Relaxed structures: Hf3S5Se

In Hf3S5Se, every Hf atom was replaced by Ti or Zr. Each began in the structure of Hf3S5Se, and the atoms and the lattice relaxed within its symmetry.

Hf3S5Se (R3), relaxed in r2SCAN+D3(BJ) (our DFT code):
{"group": "R3", "cell": {"a": 6.32, "c": 17.87}, "sites": [["Hf", "9b", 0.0032, 0.6699, 0.668], ["S", "3a", 0, 0, 0.5878], ["S", "3a", 0, 0, 0.9211], ["S", "9b", 0.0004, 0.3309, 0.4141], ["Se", "3a", 0, 0, 0.2447]]}

Hf3S5Se (R3), relaxed in rVV10 (our DFT code):
{"group": "R3", "cell": {"a": 6.387, "c": 17.803}, "sites": [["Hf", "9b", 0, 0.6634, 0.6652], ["S", "3a", 0, 0, 0.0802], ["S", "3a", 0, 0, 0.4135], ["S", "9b", 0.003, 0.3359, 0.2511], ["Se", "3a", 0, 0, 0.7573]]}

Hf3S5Se (R3), relaxed in LDA (Quantum ESPRESSO):
{"group": "R3", "cell": {"a": 6.189, "c": 17.226}, "sites": [["Hf", "9b", 0.0032, 0.6698, 0.6681], ["S", "3a", 0, 0, 0.5842], ["S", "3a", 0, 0, 0.9175], ["S", "9b", 0.0002, 0.331, 0.4177], ["Se", "3a", 0, 0, 0.2409]]}

Hf3S5Se (R3), relaxed in BEEF-vdW (VASP):
{"group": "R3", "cell": {"a": 6.359, "c": 19.086}, "sites": [["Hf", "9b", 0.0031, 0.6698, 0.6681], ["S", "3a", 0, 0, 0.5926], ["S", "3a", 0, 0, 0.9259], ["S", "9b", 0.0003, 0.3308, 0.4094], ["Se", "3a", 0, 0, 0.249]]}

Hf3S5Se (R3), relaxed in r2SCAN+D3(BJ)-ATM+SOC (our DFT code):
{"group": "R3", "cell": {"a": 6.323, "c": 17.997}, "sites": [["Hf", "9b", 0, 0.6635, 0.6653], ["S", "3a", 0, 0, 0.0783], ["S", "3a", 0, 0, 0.4116], ["S", "9b", 0.0028, 0.3358, 0.2531], ["Se", "3a", 0, 0, 0.7547]]}

Hf3S5Se (R3), relaxed in HSE06+D3(BJ) (our DFT code):
{"group": "R3", "cell": {"a": 6.261, "c": 17.257}, "sites": [["Hf", "9b", 0.0032, 0.6698, 0.668], ["S", "3a", 0, 0, 0.5844], ["S", "3a", 0, 0, 0.9177], ["S", "9b", 0.0006, 0.331, 0.4175], ["Se", "3a", 0, 0, 0.2414]]}

Hf3S5Se (R3), relaxed in optB88-vdW (CP2K):
{"group": "R3", "cell": {"a": 6.307, "c": 17.635}, "sites": [["Hf", "9b", 0.0033, 0.6698, 0.9986], ["S", "3a", 0, 0, 0.0804], ["S", "3a", 0, 0, 0.4138], ["S", "9b", 0.0028, 0.3355, 0.2509], ["Se", "3a", 0, 0, 0.7574]]}

Ti3S5Se (R3), relaxed in rVV10 (our DFT code):
{"group": "R3", "cell": {"a": 5.993, "c": 17.443}, "sites": [["S", "3a", 0, 0, 0.0804], ["S", "3a", 0, 0, 0.4138], ["S", "9b", 0.0036, 0.3365, 0.2514], ["Se", "3a", 0, 0, 0.7573], ["Ti", "9b", 0.0048, 0.6714, 0.9982]]}

Ti3S5Se (R3), relaxed in LDA (Quantum ESPRESSO):
{"group": "R3", "cell": {"a": 5.772, "c": 16.594}, "sites": [["S", "3a", 0, 0, 0.0846], ["S", "3a", 0, 0, 0.418], ["S", "9b", 0.0028, 0.3361, 0.2472], ["Se", "3a", 0, 0, 0.7607], ["Ti", "9b", 0, 0.6621, 0.665]]}

Ti3S5Se (R3), relaxed in BEEF-vdW (VASP):
{"group": "R3", "cell": {"a": 5.977, "c": 18.71}, "sites": [["S", "3a", 0, 0, 0.0743], ["S", "3a", 0, 0, 0.4077], ["S", "9b", 0.0034, 0.3365, 0.2574], ["Se", "3a", 0, 0, 0.7511], ["Ti", "9b", 0.0044, 0.671, 0.9983]]}

Ti3S5Se (R3), relaxed in r2SCAN+D3(BJ)-ATM+SOC (our DFT code):
{"group": "R3", "cell": {"a": 5.937, "c": 17.502}, "sites": [["S", "3a", 0, 0, 0.5876], ["S", "3a", 0, 0, 0.921], ["S", "9b", 0.0004, 0.3304, 0.4139], ["Se", "3a", 0, 0, 0.2447], ["Ti", "9b", 0, 0.6625, 0.335]]}

Ti3S5Se (R3), relaxed in HSE06+D3(BJ) (our DFT code):
{"group": "R3", "cell": {"a": 5.843, "c": 16.72}, "sites": [["S", "3a", 0, 0, 0.5839], ["S", "3a", 0, 0, 0.9172], ["S", "9b", 0.0007, 0.3305, 0.4177], ["Se", "3a", 0, 0, 0.2411], ["Ti", "9b", 0.004, 0.6706, 0.6682]]}

Ti3S5Se (R3), relaxed in optB88-vdW (CP2K):
{"group": "R3", "cell": {"a": 5.937, "c": 17.459}, "sites": [["S", "3a", 0, 0, 0.5865], ["S", "3a", 0, 0, 0.9199], ["S", "9b", 0.0006, 0.3305, 0.4151], ["Se", "3a", 0, 0, 0.243], ["Ti", "9b", 0.0048, 0.6714, 0.6685]]}

Zr3S5Se (R3), relaxed in r2SCAN+D3(BJ) (our DFT code):
{"group": "R3", "cell": {"a": 6.39, "c": 17.758}, "sites": [["S", "3a", 0, 0, 0.5869], ["S", "3a", 0, 0, 0.9202], ["S", "9b", 0.0004, 0.3307, 0.4149], ["Se", "3a", 0, 0, 0.2438], ["Zr", "9b", 0, 0.6634, 0.3348]]}

Zr3S5Se (R3), relaxed in rVV10 (our DFT code):
{"group": "R3", "cell": {"a": 6.445, "c": 17.737}, "sites": [["S", "3a", 0, 0, 0.5858], ["S", "3a", 0, 0, 0.9191], ["S", "9b", 0.0004, 0.3304, 0.4161], ["Se", "3a", 0, 0, 0.242], ["Zr", "9b", 0, 0.6633, 0.3349]]}

Zr3S5Se (R3), relaxed in BEEF-vdW (VASP):
{"group": "R3", "cell": {"a": 6.432, "c": 19.05}, "sites": [["S", "3a", 0, 0, 0.5921], ["S", "3a", 0, 0, 0.9254], ["S", "9b", 0.0003, 0.3304, 0.4099], ["Se", "3a", 0, 0, 0.2485], ["Zr", "9b", 0, 0.6635, 0.3348]]}

Zr3S5Se (R3), relaxed in HSE06+D3(BJ) (our DFT code):
{"group": "R3", "cell": {"a": 6.302, "c": 17.133}, "sites": [["S", "3a", 0, 0, 0.5836], ["S", "3a", 0, 0, 0.9169], ["S", "9b", 0.0006, 0.3308, 0.4182], ["Se", "3a", 0, 0, 0.2406], ["Zr", "9b", 0.0032, 0.6699, 0.6681]]}

Ti3S5Se (R3), held on the lattice of Hf3S5Se, relaxed in r2SCAN+D3(BJ) (our DFT code):
{"group": "R3", "cell": {"a": 6.32, "c": 17.871}, "sites": [["S", "3a", 0, 0, 0.5942], ["S", "3a", 0, 0, 0.9276], ["S", "9b", 0.0002, 0.3291, 0.4073], ["Se", "3a", 0, 0, 0.2509], ["Ti", "9b", 0.0002, 0.6605, 0.3352]]}

Ti3S5Se (R3), held on the lattice of Hf3S5Se, relaxed in rVV10 (our DFT code):
{"group": "R3", "cell": {"a": 6.387, "c": 17.803}, "sites": [["S", "3a", 0, 0, 0.593], ["S", "3a", 0, 0, 0.9264], ["S", "9b", 0.0001, 0.3286, 0.4085], ["Se", "3a", 0, 0, 0.2487], ["Ti", "9b", 0.0002, 0.6595, 0.3355]]}

Ti3S5Se (R3), held on the lattice of Hf3S5Se, relaxed in BEEF-vdW (VASP):
{"group": "R3", "cell": {"a": 6.359, "c": 19.086}, "sites": [["S", "3a", 0, 0, 0.0682], ["S", "3a", 0, 0, 0.4016], ["S", "9b", 0.005, 0.3381, 0.2637], ["Se", "3a", 0, 0, 0.7451], ["Ti", "9b", 0.007, 0.6735, 0.998]]}

Ti3S5Se (R3), held on the lattice of Hf3S5Se, relaxed in HSE06+D3(BJ) (our DFT code):
{"group": "R3", "cell": {"a": 6.261, "c": 17.266}, "sites": [["S", "3a", 0, 0, 0.5917], ["S", "3a", 0, 0, 0.9251], ["S", "9b", 0.0003, 0.329, 0.4098], ["Se", "3a", 0, 0, 0.2485], ["Ti", "9b", 0.0002, 0.6604, 0.3351]]}
